Relaxed structures: CsGeI3

In CsGeI3, every Ge atom was replaced by Sn or Pb. Each began in the structure of CsGeI3, and the atoms and the lattice relaxed within its symmetry.

CsSnI3 (Pm-3m), unstable to distortion according to a learned potential, relaxed in PBEsol (GPAW):
{"group": "Pm-3m", "cell": {"a": 6.119}, "sites": [["Cs", "1b", 0.5, 0.5, 0.5], ["I", "3d", 0, 0, 0.5], ["Sn", "1a", 0, 0, 0]]}

CsSnI3 (Pm-3m), held on the lattice of CsGeI3, relaxed in PBEsol (GPAW):
{"group": "Pm-3m", "cell": {"a": 5.836}, "sites": [["Cs", "1b", 0.5, 0.5, 0.5], ["I", "3d", 0, 0, 0.5], ["Sn", "1a", 0, 0, 0]]}
